Relaxed structures: B3N2As

Films of B3N2As with (100) faces were cut to different thicknesses. Each has the bulk's composition, and bare surfaces. Indices refer to the conventional cell of the ordered crystal (C2/m). The in-plane lattice was held at the bulk's, and all atoms relaxed.

B3N2As (C2/m), relaxed in PBE (Quantum ESPRESSO):
{"group": "C2/m", "cell": {"a": 12.808, "b": 2.585, "c": 8.756, "beta": 122.21}, "sites": [["As", "4i", 0.1147, 0.5, 0.527], ["B", "4i", 0.0864, 0, 0.3096], ["B", "4i", 0.0881, 0.5, 0.9444], ["B", "4i", 0.1958, 0, 0.235], ["N", "4i", 0.0387, 0, 0.8496], ["N", "4i", 0.175, 0.5, 0.1362]]}

The (100) surface of B3N2As (C2/m), 5.4 Å film, relaxed in PBE (Quantum ESPRESSO):
12
Lattice="8.7535 0 0 0 2.5854 0 0 0 17.2032" pbc="T T F"
N 3.342 0 6.763
B 4.056 1.293 6.886
As 7.181 0 7.432
B 2.052 0 7.455
N 1.515 1.293 7.931
B 5.444 1.293 7.877
B 0.988 1.293 9.326
N 4.916 1.293 9.272
B 4.38 0 9.748
As 8.004 0 9.771
B 2.376 1.293 10.317
N 3.09 0 10.441

The (100) surface of B3N2As (C2/m), 10.8 Å film, relaxed in PBE (Quantum ESPRESSO):
24
Lattice="8.7535 0 0 0 2.5854 0 0 0 22.6127" pbc="T T F"
N 3.333 0 6.796
B 4.053 1.293 6.88
As 7.228 0 7.384
B 2.108 0 7.595
B 5.475 1.293 7.833
N 1.597 1.293 8.102
N 4.918 1.293 9.205
B 1.085 1.293 9.488
B 4.388 0 9.701
As 8.062 0 9.78
N 3.186 0 10.499
B 2.445 1.293 10.621
B 7.202 0 11.991
N 6.461 1.293 12.114
As 1.586 1.293 12.833
B 5.26 1.293 12.912
B 8.562 0 13.124
N 4.729 0 13.408
N 8.051 0 14.51
B 4.172 0 14.78
B 7.54 1.293 15.018
As 2.419 1.293 15.228
B 5.594 0 15.733
N 6.314 1.293 15.816

The (100) surface of B3N2As (C2/m), 16.2 Å film, relaxed in PBE (Quantum ESPRESSO):
36
Lattice="8.7535 0 0 0 2.5854 0 0 0 28.0222" pbc="T T F"
N 3.286 0 6.833
B 4.006 1.293 6.916
As 7.151 0 7.412
B 2.066 0 7.639
B 5.426 1.293 7.873
N 1.556 1.293 8.149
N 4.862 1.293 9.242
B 1.046 1.293 9.533
B 4.335 0 9.74
As 8.045 0 9.807
N 3.145 0 10.552
B 2.401 1.293 10.687
B 7.196 0 11.914
N 6.465 1.293 12.098
As 1.531 1.293 12.81
B 5.361 1.293 13.022
B 8.549 0 13.116
N 4.864 0 13.553
N 8 0 14.469
B 4.314 0 14.906
B 7.502 1.293 15.001
As 2.579 1.293 15.212
N 6.398 1.293 15.924
B 5.667 0 16.108
B 1.708 1.293 17.335
N 0.965 0 17.47
As 4.818 0 18.215
B 8.529 0 18.282
B 3.063 1.293 18.489
N 8.001 1.293 18.78
N 2.553 1.293 19.874
B 7.437 1.293 20.149
B 2.044 0 20.383
As 5.713 0 20.61
B 0.104 1.293 21.106
N 0.823 0 21.189
